Relaxed structures: La3TaO7

In La3TaO7, every La atom was replaced by Y or Lu. Each began in the structure of La3TaO7, and the atoms and the lattice relaxed within its symmetry.

Y3TaO7 (Cmmm), held on the lattice of La3TaO7, relaxed in PBE (VASP):
{"group": "Cmmm", "cell": {"a": 7.737, "b": 11.165, "c": 3.967}, "sites": [["O", "2c", 0, 0.5, 0.5], ["O", "4j", 0, 0.1357, 0.5], ["O", "8p", 0.1929, 0.3735, 0], ["Ta", "2b", 0, 0.5, 0], ["Y", "2a", 0, 0, 0], ["Y", "4f", 0.25, 0.25, 0.5]]}
